Computed properties of HgSiO3 (R-3c)

This crystal was derived from HgSnO3 (R3c; itself made from Al2O3 by substitution) by replacing Sn by Si.

How was it computed?
Structure relaxed by PBEsol in the program VASP. Relaxed separately: the machine-learned potential SevenNet-l3i5.

Computing times, on virtual CPUs of a shared server
Method | k-points | One run
PBEsol (VASP) | 6×6×6 | 88 s on 1 CPU
SevenNet-l3i5 | n/a | 1.1 s on 1 CPU
One run is the wall time to compute the 10-atom cell from scratch, at fixed geometry with those k-points, plus any analysis of its bands, orbitals and charges, which differs between methods.

Spin-orbit coupling is left out of the properties listed below, though the crystal holds Hg.

Where are the atoms?
The crystal is trigonal (R-3c). Its primitive cell in fractional coordinates:
a, b, c = 5.156, 5.156, 5.156 Å; α, β, γ = 59.6°, 59.6°, 59.6°
O 0.3383 0.9 0.4617
O 0.4 0.8383 0.9617
O 0.4617 0.3383 0.9
O 0.9 0.4617 0.3383
O 0.9617 0.4 0.8383
O 0.8383 0.9617 0.4
Si 0.15 0.15 0.15
Si 0.65 0.65 0.65
Hg 0.4 0.4 0.4
Hg 0.9 0.9 0.9

Si has 6 O at 1.84 Å; Hg has 3 O at 2.25 Å.

What does the calculation predict?
Property | PBEsol | SevenNet-l3i5
Band gap (eV) | 1.17 | n/a
Formation energy (eV/atom) | −1.577 | −1.369
Volume per atom (Å³) | 9.60 | 9.91
Bulk modulus (GPa) | n/a | 219
Harmonic-mean electron mass (m_e) | 0.257 | n/a
Harmonic-mean hole mass (m_e) | 2.32 | n/a
Highest TO phonon at Γ (cm⁻¹) | 753 | 726

In PBEsol the gap is direct; the valence edge is mainly O p; the conduction edge is mainly Hg s and O s.

What is known of its stability?
At 0 K, PBEsol finds no imaginary vibration at the zone centre.